Trigonal IrPt5Ni3 from first principles

IrPt5Ni3 was derived from Ir2Ni (P-3m1) by replacing 83.3% of the Ir by Co in an ordered pattern, then replacing Co by Pt.

r2SCAN: meta-GGA DFT (our DFT code), gave the structure
HSE06: hybrid DFT (our DFT code), relaxed for itself
PBEsol: plane-wave DFT (our DFT code), relaxed for itself
PBEsol+SOC: plane-wave DFT (VASP), at the r2SCAN geometry

Computing times, on virtual CPUs of a shared AMD EPYC server
Method | k-points | One run
r2SCAN (our DFT code) | 8×8×5 | 3 min on 1 CPU
PBEsol (our DFT code) | 8×8×5 | 82 s on 1 CPU
PBEsol+SOC (VASP) | 8×8×5 | not given
TASK (VASP) | 8×8×5 | not given
r2SCAN+rVV10 (our DFT code) | 8×8×5 | 2.3 min on 1 CPU
HSE06 (our DFT code) | 8×8×5 | 86 s on 16 CPUs
PBEsol+DMFT (w2dynamics) | 10×10×6 | not given
One run is the wall time to compute the 9-atom cell from scratch, at fixed geometry with those k-points, plus any analysis of its bands, orbitals and charges, which differs between methods. DMFT's k-points and times are for primitive cells, which can have fewer atoms, and one run covers its bands and all the iterations of its loop.

r2SCAN tends to overstate a metal's moments. HSE06 tends to make a metal's bands too wide and its moments too large, so a GGA is often nearer to measurement. The density of states is a broadened average over interpolated bands, and can be 20% or more from the value at the Fermi level itself. Bulk IrPt5Ni3 was computed with parallel spins. At its relaxed geometry under PBEsol, one antiparallel start ends within 15 meV per magnetic atom, so the true order is left open. That test may not hold for r2SCAN, which finds much larger moments.

Trigonal, P31m (No. 157), with a = 4.716 Å, c = 6.544 Å
Ni 3c (0, 0.6724, 0.002)
Pt 2b (1/3, 2/3, 0.314), 3c (0, 0.3326, 0.684)
Ir 1a (0, 0, 0.315)

Property | r2SCAN | HSE06 | PBEsol | PBEsol+SOC
Formation energy (eV/atom) | −0.071 | −0.300 | 0.001 | n/a
Spin moment per atom (μB) | 0.62 | 0.69 | 0.36 | 0.35
Volume per atom (Å³) | 14.00 | 14.15 | 13.59 | n/a
Bulk modulus (GPa) | n/a | n/a | 266 | n/a
Density of states at E_F (states/eV per atom) | 0.70 | 0.30 | 1.68 | 1.68
Shear modulus (GPa) | n/a | n/a | 107 | n/a
Debye temperature from elasticity (K) | n/a | n/a | 339 | n/a
Highest phonon at Γ (cm⁻¹) | 259 | n/a | 261 | n/a

It has no band gap in r2SCAN, and the states at the Fermi level are mainly Pt d and Ni d. It has none in HSE06 either. Dynamical mean-field theory (PBEsol+DMFT in w2dynamics; U = 8.5 eV and J = 0.93 eV on Ni d) describes the paramagnet at 600 K. Such results depend on U and J. The paramagnet is a Fermi liquid. It has a mass enhancement of 1.5 and no large unscreened d moment.

At 0 K, r2SCAN finds no imaginary vibration at the zone centre.